Cubic MnFe3Au8Zn4 from first principles

MnFe3Au8Zn4 was derived from MnAu2Zn (Fm-3m) by replacing 75% of the Mn by Fe in an ordered pattern.

VASP relaxed the cell in PBEsol, with PBE PAW potentials (Mn_pv, Fe, Zn, Au), a 500 eV cutoff, Gaussian smearing of 0.1 eV. A copy was also relaxed with the machine-learned potential MACE-MPA-0.

Computing times, on virtual CPUs of a shared Intel Xeon server
Method | k-points | One run
PBEsol (VASP) | 5×5×5 | not given
MS2 (GPAW) | 5×5×5 | 26 min on 8 CPUs
MACE-MPA-0 | n/a | under 1 s on 1 CPU
PBEsol+DMFT (w2dynamics) | 6×6×6 | not given
One run is the wall time to compute the 16-atom cell from scratch, at fixed geometry with those k-points, plus any analysis of its bands, orbitals and charges, which differs between methods. DMFT's k-points and times are for primitive cells, which can have fewer atoms, and one run covers its bands and all the iterations of its loop.

The formation energy's elemental references include antiferromagnetic fcc Mn. The orbital moments come from the runs for the magnetic anisotropy, which add spin-orbit coupling to each method's collinear density on a finer k-mesh than the one listed (in the first method, 7×7×7), with the spins along a cube axis. The element is Mn. Such a moment is a mean over its atoms, is positive along an atom's spin, and counts only what lies near the atom, in a way that differs between programs. In tests, PBEsol's were about right for Ni, but 25 to 40% below the measured ones for Fe and Co. Bulk MnFe3Au8Zn4 was computed with parallel spins. At its relaxed geometry under PBEsol, the lower of two antiparallel starts ends about 70 meV per magnetic atom higher, and no other order was tried.

Property | PBEsol | MACE-MPA-0
Formation energy (eV/atom) | −0.021 | −0.027
Spin moment per atom (μB) | 0.78 | n/a
Volume per atom (Å³) | 15.04 | 15.88
Orbital moment of the most magnetic element (μB) | −0.018 | n/a

It has no band gap in PBEsol, and the states at the Fermi level are mainly Fe d. LDA in the program GPAW has no result, as it didn't converge within the allowed steps. Dynamical mean-field theory (PBEsol+DMFT in w2dynamics; U = 6.6 eV and J = 0.82 eV on Fe d; U = 6 eV and J = 0.76 eV on Mn d) describes the paramagnet at 600 K. Such results depend on U and J. The paramagnet is a metal whose carriers scatter strongly off the large moments of Fe and Mn, so no mass enhancement is given. It has unscreened d moments of up to 3.7 μB.

At 0 K, MACE-MPA-0 finds almost no stiffness against one strain. Its PBEsol energy of mixing from MnAu2Zn and FeAu2Zn in the Fm-3m structure is −5 meV/atom.

Cubic, Pm-3m (No. 221), with a = 6.220 Å
Fe 3d (0, 0, 1/2)
Mn 1b (1/2, 1/2, 1/2)
Zn 3c (0, 1/2, 1/2), 1a (0, 0, 0)
Au 8g (0.248, 0.248, 0.248)